Computed properties of TiHfSiGe (Cmm2)

TiHfSiGe was derived from TiNbSiGe (Cmm2; itself made from TiSi by substitution) by replacing Nb by Hf.

Method
The geometry is from r2SCAN (our DFT code, 500 eV cutoff) under symmetry constraints. Values from PBEsol (our DFT code) follow a separate relaxation.

Computing times, on virtual CPUs of a shared Intel Xeon (Granite Rapids) server
Method | k-points | One run
r2SCAN (our DFT code) | 12×12×5 | 3.9 min on 1 CPU
r2SCAN (VASP) | 12×12×5 | not given
PBEsol (our DFT code) | 12×12×5 | 76 s on 1 CPU
r2SCAN (our DFT code, second run) | 12×12×5 | 97 s on 1 CPU
One run is the wall time to compute the 4-atom cell from scratch, at fixed geometry with those k-points, plus any analysis of its bands, orbitals and charges, which differs between methods.

A machine-learned potential finds that this structure, once disturbed, distorts and gains at least 228 meV per atom. The plasma energy is the unscreened one, from the bands' slopes on the Fermi surface, which was sampled on a fine grid of its own, and not on the k-mesh. It is not the plasmon's energy, which is shifted by transitions between bands. Among metals that have been measured, Drude fits to optical data mostly come within 10% of such values for simple and noble metals. They are up to about 40% lower for transition metals and their compounds, and lower still for strongly correlated ones. The mean over directions is a root mean square. Spin-orbit coupling can matter with Hf: in tests on metals with 5d elements, it lowered the plasma energy by 5% typically and 17% at most. The product ρλ of resistivity and mean free path follows from the Fermi surface alone, which was sampled on a fine grid of its own, and not on the k-mesh. It assumes one mean free path λ for all electrons, and gives neither ρ nor λ by itself. The smaller it is, the less resistivity a thin film's or wire's surfaces add. As a guide to real films it is rough: among metals that have been measured, fits to resistivity against thickness match it for some, and are larger for most, at times tenfold. The mean over directions is a harmonic one. Spin-orbit coupling can matter with Hf: in tests on W and Pt, it raised ρλ by 10 to 25%.

Structure
The crystal is orthorhombic, Cmm2 (No. 35), with a = 3.783 Å, b = 4.725 Å, c = 7.499 Å. Its sites are Si 2a (0, 0, 0.262); Ti 2b (0, 1/2, 0.493); Ge 2a (0, 0, 0.738); Hf 2b (0, 1/2, 0.007).

Stability
At 0 K, PBEsol finds almost no stiffness against one strain.

Properties
Formation energy (eV/atom): r2SCAN gives −0.464, PBEsol gives −0.538
Volume per atom (Å³): r2SCAN gives 16.75, PBEsol gives 16.24
Drude plasma energy (mean over directions), in eV: r2SCAN gives 4.33, PBEsol gives 4.38
Resistivity times mean free path, ρλ (mean over directions), in 10⁻¹⁶ Ω m²: r2SCAN gives 15.0, PBEsol gives 13.6

It has no band gap in r2SCAN, and the states at the Fermi level are mainly Ti d and Hf d.